La2PtAu (R3m)

The starting structure is a calculated one from the Alexandria database (agm005105746).

The geometry is from r2SCAN (our DFT code, 500 eV cutoff) under symmetry constraints. Values from the hybrid HSE06 (our DFT code) follow a separate relaxation.

Computing times, on virtual CPUs of a shared AMD EPYC server
Method | k-points | One run
r2SCAN (our DFT code) | 10×10×10 | 84 s on 1 CPU
LAK (VASP) | 10×10×10 | not given
MS-PBEl (VASP) | 10×10×10 | not given
HSE06 (our DFT code) | 8×8×8 | 45 s on 6 CPUs
One run is the wall time to compute the 4-atom cell from scratch, at fixed geometry with those k-points, plus any analysis of its bands, orbitals and charges, which differs between methods.

The plasma energy is the unscreened one, from the bands' slopes on the Fermi surface, which was sampled on a fine grid of its own, and not on the k-mesh. It is not the plasmon's energy, which is shifted by transitions between bands. Among metals that have been measured, Drude fits to optical data mostly come within 10% of such values for simple and noble metals. They are up to about 40% lower for transition metals and their compounds, and lower still for strongly correlated ones. The mean over directions is a root mean square. Spin-orbit coupling can matter with Au and Pt: in tests on metals with 5d elements, it lowered the plasma energy by 5% typically and 17% at most. The resistivity is only the part that phonons cause in a perfect, ordered crystal, by the Boltzmann equation with harmonic phonons and no thermal expansion. In tests, half of 74 compounds measured 1.1 to 2 times r2SCAN's value, or 1.2 to 2.1 times PBEsol's, in part from their defects. A quarter measured more, carbides often several times as much, and a few about a third less than was computed. Spin-orbit coupling is left out, and can matter with Au or Pt: in tests with Ta, W, Re, Ir and Pt, leaving it out put the resistivity 4 to 36% low. The mean over directions is the inverse of the mean conductivity, and is near a polycrystal's value. HSE06 tends to make a metal's bands too wide and its moments too large, so a GGA is often nearer to measurement.

The crystal is trigonal (R3m). Its primitive cell in POSCAR format:
La2PtAu
1.0
2.1362 3.7 0
-2.1362 3.7 0
0 -2.4667 7.2906
La Pt Au
2 1 1
Direct
0.9997 0.9997 0.9991
0.8176 0.8176 0.4527
0.4098 0.4098 0.2294
0.5746 0.5746 0.7237

At 0 K, r2SCAN finds no imaginary vibration in a supercell of 256 atoms.

Formation energy (eV/atom): r2SCAN gives −1.034, HSE06 gives −0.995
Volume per atom (Å³): r2SCAN gives 28.81, HSE06 gives 29.03
Resistivity from phonons at 300 K (mean over directions), in μΩ cm: r2SCAN gives 37.6
Drude plasma energy (mean over directions), in eV: r2SCAN gives 3.07

It has no band gap in r2SCAN. It has none in HSE06 either.